Relaxed structures: Mn

The amount of Ni in Mn was varied, by putting it in place of one Mn atom (site 1 of 2) in cells of 24 and 6 atoms. In each cell the atoms and the lattice relaxed.

Mn (P63/mmc), relaxed in HSE06:
{"group": "P6_3/mmc", "cell": {"a": 2.434, "c": 11.949}, "sites": [["Mn", "2b", 0, 0, 0.25], ["Mn", "4f", "1/3", "2/3", 0.0827]]}

Ni substituting for Mn (site 1 of 2) in Mn (P63/mmc), 4.17% Ni, relaxed in r2SCAN:
{"group": "P-6m2", "cell": {"a": 4.916, "c": 11.95}, "sites": [["Mn", "1b", 0, 0, 0.5], ["Mn", "2h", "1/3", "2/3", 0.3337], ["Mn", "2i", "2/3", "1/3", 0.1682], ["Mn", "3j", 0.0083, 0.5042, 0], ["Mn", "3k", 0.5003, 0.0006, 0.5], ["Mn", "6n", 0.1667, 0.3334, 0.1666], ["Mn", "6n", 0.3349, 0.1675, 0.3323], ["Ni", "1a", 0, 0, 0]]}

Ni substituting for Mn (site 1 of 2) in Mn (P63/mmc), 4.17% Ni, relaxed in PBEsol:
{"group": "P-6m2", "cell": {"a": 4.906, "c": 11.892}, "sites": [["Mn", "1b", 0, 0, 0.5], ["Mn", "2h", "1/3", "2/3", 0.3345], ["Mn", "2i", "2/3", "1/3", 0.1664], ["Mn", "3j", 0.0088, 0.5044, 0], ["Mn", "3k", 0.5002, 0.0005, 0.5], ["Mn", "6n", 0.1669, 0.3338, 0.1671], ["Mn", "6n", 0.3353, 0.1677, 0.3324], ["Ni", "1a", 0, 0, 0]]}

Ni substituting for Mn (site 1 of 2) in Mn (P63/mmc), 4.17% Ni, relaxed in HSE06:
{"group": "P-6m2", "cell": {"a": 4.867, "c": 11.978}, "sites": [["Mn", "1b", 0, 0, 0.5], ["Mn", "2h", "1/3", "2/3", 0.3235], ["Mn", "2i", "2/3", "1/3", 0.1804], ["Mn", "3j", 0.502, 0.004, 0], ["Mn", "3k", 0.5022, 0.0044, 0.5], ["Mn", "6n", 0.1647, 0.3293, 0.1635], ["Mn", "6n", 0.3296, 0.1648, 0.3357], ["Ni", "1a", 0, 0, 0]]}

Ni substituting for Mn (site 1 of 2) in Mn (P63/mmc), 16.7% Ni, relaxed in r2SCAN:
6
Lattice="2.4472 0 0 -1.2236 2.1194 0 0 0 12.0477" pbc="T T T"
Mn 0 1.413 0.962
Ni 0 0 3.012
Mn 0 1.413 5.062
Mn 1.224 0.706 7.023
Mn 0 0 9.036
Mn 1.224 0.706 11.048

Ni substituting for Mn (site 1 of 2) in Mn (P63/mmc), 16.7% Ni, relaxed in PBEsol:
6
Lattice="2.4423 0 0 -1.2211 2.1151 0 0 0 11.998" pbc="T T T"
Mn 0 1.41 0.957
Ni 0 0 2.999
Mn 0 1.41 5.042
Mn 1.221 0.705 6.998
Mn 0 0 8.998
Mn 1.221 0.705 10.999

Ni substituting for Mn (site 1 of 2) in Mn (P63/mmc), 16.7% Ni, relaxed in HSE06:
6
Lattice="2.4236 0 0 -1.2118 2.0989 0 0 0 12.0393" pbc="T T T"
Mn 0 1.399 0.942
Ni 0 0 3.01
Mn 0 1.399 5.077
Mn 1.212 0.7 7.014
Mn 0 0 9.029
Mn 1.212 0.7 11.045
